Relaxed structures: Ti2InN

In Ti2InN, every In atom was replaced by Al, Sc or Y. Each began in the structure of Ti2InN, and the atoms and the lattice relaxed within its symmetry.

Ti2AlN (P63/mmc), relaxed in PBEsol:
{"group": "P6_3/mmc", "cell": {"a": 2.965, "c": 13.526}, "sites": [["Al", "2c", "1/3", "2/3", 0.25], ["N", "2a", 0, 0, 0], ["Ti", "4f", "1/3", "2/3", 0.5851]]}

Ti2ScN (P63/mmc), relaxed in r2SCAN:
{"group": "P6_3/mmc", "cell": {"a": 3.051, "c": 14.925}, "sites": [["N", "2a", 0, 0, 0], ["Sc", "2c", "1/3", "2/3", 0.25], ["Ti", "4f", "1/3", "2/3", 0.5772]]}

Ti2YN (P63/mmc), held on the lattice of Ti2InN, relaxed in PBEsol:
{"group": "P6_3/mmc", "cell": {"a": 3.053, "c": 13.892}, "sites": [["N", "2a", 0, 0, 0], ["Ti", "4f", "1/3", "2/3", 0.5764], ["Y", "2c", "1/3", "2/3", 0.25]]}
